Relaxed structures: Ga2AlNAs2

Biaxial strain was applied to Ga2AlNAs2 in the (001) plane. Positive strain is tensile. Indices refer to the conventional cell of the ordered crystal (I-4m2). The atoms and the rest of the lattice relaxed, so that the only stress is the imposed one.

Ga2AlNAs2 (I-4m2), relaxed in r2SCAN (GPAW):
{"group": "I-4m2", "cell": {"a": 3.756, "c": 15.763}, "sites": [["Al", "2a", 0, 0, 0], ["As", "4f", 0, 0.5, 0.5945], ["Ga", "4e", 0, 0, 0.3108], ["N", "2c", 0, 0.5, 0.25]]}

Ga2AlNAs2 (I-4m2), -1% biaxial strain in the (001) plane, relaxed in PBEsol (VASP):
{"group": "I-4m2", "cell": {"a": 3.706, "c": 15.917}, "sites": [["Al", "2a", 0, 0, 0], ["As", "4f", 0, 0.5, 0.595], ["Ga", "4e", 0, 0, 0.3102], ["N", "2c", 0, 0.5, 0.25]]}

Ga2AlNAs2 (I-4m2), -1% biaxial strain in the (001) plane, relaxed in PBE (GPAW):
{"group": "I-4m2", "cell": {"a": 3.763, "c": 16.158}, "sites": [["Al", "2a", 0, 0, 0], ["As", "4f", 0, 0.5, 0.5936], ["Ga", "4e", 0, 0, 0.3113], ["N", "2c", 0, 0.5, 0.25]]}

Ga2AlNAs2 (I-4m2), +1% biaxial strain in the (001) plane, relaxed in PBEsol (VASP):
{"group": "I-4m2", "cell": {"a": 3.781, "c": 15.595}, "sites": [["Al", "2a", 0, 0, 0], ["As", "4f", 0, 0.5, 0.5953], ["Ga", "4e", 0, 0, 0.3097], ["N", "2c", 0, 0.5, 0.25]]}

Ga2AlNAs2 (I-4m2), +1% biaxial strain in the (001) plane, relaxed in PBE (GPAW):
{"group": "I-4m2", "cell": {"a": 3.839, "c": 15.843}, "sites": [["Al", "2a", 0, 0, 0], ["As", "4f", 0, 0.5, 0.5939], ["Ga", "4e", 0, 0, 0.3107], ["N", "2c", 0, 0.5, 0.25]]}

Ga2AlNAs2 (I-4m2), +2% biaxial strain in the (001) plane, relaxed in PBEsol (VASP):
{"group": "I-4m2", "cell": {"a": 3.819, "c": 15.422}, "sites": [["Al", "2a", 0, 0, 0], ["As", "4f", 0, 0.5, 0.5955], ["Ga", "4e", 0, 0, 0.3094], ["N", "2c", 0, 0.5, 0.25]]}

Ga2AlNAs2 (I-4m2), +2% biaxial strain in the (001) plane, relaxed in PBE (GPAW):
{"group": "I-4m2", "cell": {"a": 3.877, "c": 15.671}, "sites": [["Al", "2a", 0, 0, 0], ["As", "4f", 0, 0.5, 0.5941], ["Ga", "4e", 0, 0, 0.3105], ["N", "2c", 0, 0.5, 0.25]]}

Ga2AlNAs2 (I-4m2), +2% biaxial strain in the (001) plane, relaxed in r2SCAN (GPAW):
{"group": "I-4m2", "cell": {"a": 3.831, "c": 15.442}, "sites": [["Al", "2a", 0, 0, 0], ["As", "4f", 0, 0.5, 0.5948], ["Ga", "4e", 0, 0, 0.3101], ["N", "2c", 0, 0.5, 0.25]]}

Ga2AlNAs2 (I-4m2), +2% biaxial strain in the (001) plane, other dimensions held, relaxed in PBEsol (VASP):
{"group": "I-4m2", "cell": {"a": 3.819, "c": 15.759}, "sites": [["Al", "2a", 0, 0, 0], ["As", "4f", 0, 0.5, 0.5952], ["Ga", "4e", 0, 0, 0.3101], ["N", "2c", 0, 0.5, 0.25]]}

Ga2AlNAs2 (I-4m2), +2% biaxial strain in the (001) plane, other dimensions held, relaxed in PBE (GPAW):
{"group": "I-4m2", "cell": {"a": 3.877, "c": 16.001}, "sites": [["Al", "2a", 0, 0, 0], ["As", "4f", 0, 0.5, 0.5938], ["Ga", "4e", 0, 0, 0.3111], ["N", "2c", 0, 0.5, 0.25]]}
